Relaxed structures: Co2FeAl

In Co2FeAl, every Al atom was replaced by Ge, In or Tl. Each began in the structure of Co2FeAl, and the atoms and the lattice relaxed within its symmetry.

Co2FeTl (Fm-3m), held on the lattice of Co2FeAl, spin-polarized, relaxed in PBEsol (GPAW):
{"group": "Fm-3m", "cell": {"a": 5.642}, "sites": [["Co", "8c", 0.25, 0.25, 0.25], ["Fe", "4b", 0, 0, 0.5], ["Tl", "4a", 0, 0, 0]]}
